Relaxed structures: HfPtSe4

Hydrostatic pressure was applied to HfPtSe4. The atoms and the lattice relaxed at each pressure.

HfPtSe4 (P2/m), at 2 GPa, relaxed in PBE+D3(BJ) (GPAW):
{"group": "P2/m", "cell": {"a": 5.715, "b": 3.722, "c": 6.025, "beta": 92.73}, "sites": [["Hf", "1f", 0, 0.5, 0.5], ["Pt", "1a", 0, 0, 0], ["Se", "2m", 0.2833, 0, 0.6783], ["Se", "2n", 0.2629, 0.5, 0.1526]]}

HfPtSe4 (P2/m), at 4 GPa, relaxed in PBE+D3(BJ) (GPAW):
{"group": "P2/m", "cell": {"a": 5.628, "b": 3.701, "c": 5.945, "beta": 92.94}, "sites": [["Hf", "1f", 0, 0.5, 0.5], ["Pt", "1a", 0, 0, 0], ["Se", "2m", 0.2902, 0, 0.6765], ["Se", "2n", 0.2683, 0.5, 0.1529]]}

HfPtSe4 (P2/m), at 6 GPa, relaxed in PBE+D3(BJ) (GPAW):
{"group": "P2/m", "cell": {"a": 5.565, "b": 3.682, "c": 5.874, "beta": 93.11}, "sites": [["Hf", "1f", 0, 0.5, 0.5], ["Pt", "1a", 0, 0, 0], ["Se", "2m", 0.2958, 0, 0.6747], ["Se", "2n", 0.2724, 0.5, 0.153]]}

HfPtSe4 (P2/m), at 8 GPa, relaxed in PBE+D3(BJ) (GPAW):
{"group": "P2/m", "cell": {"a": 5.504, "b": 3.662, "c": 5.795, "beta": 92.96}, "sites": [["Hf", "1f", 0, 0.5, 0.5], ["Pt", "1a", 0, 0, 0], ["Se", "2m", 0.3041, 0, 0.6677], ["Se", "2n", 0.2758, 0.5, 0.1506]]}
